Relaxed structures: GeSe

In a sheet of GeSe, a fraction x of the Se atoms was replaced by S. Every composition used one cell of 8 atoms with 4 of these sites, and the atoms and the in-plane lattice relaxed.

A sheet of Ge2SeS, relaxed in PBEsol (GPAW):
8
Lattice="3.8599 -4.0434 0 3.856 4.0401 0 0 0 15.5797" pbc="T T F"
Se 2.876 1.894 6.473
S 2.903 -2.073 6.631
Ge 1.045 -0.372 6.628
Ge 4.75 -0.392 6.598
S 4.831 -0.053 8.949
Ge 2.822 -2.412 8.981
Ge 2.973 1.648 8.951
Se 0.948 -0.126 9.107

A sheet of Ge4SeS3, relaxed in PBEsol (GPAW):
8
Lattice="3.8002 -4.0212 0 3.8002 4.0212 0 0 0 15.5442" pbc="T T F"
Se 2.85 1.895 6.483
S 2.85 -2.061 6.638
Ge 1.016 -0.36 6.602
Ge 4.684 -0.36 6.602
Ge 2.85 -2.432 8.989
S 0.937 -0.076 8.95
S 4.763 -0.076 8.95
Ge 2.85 1.604 8.963
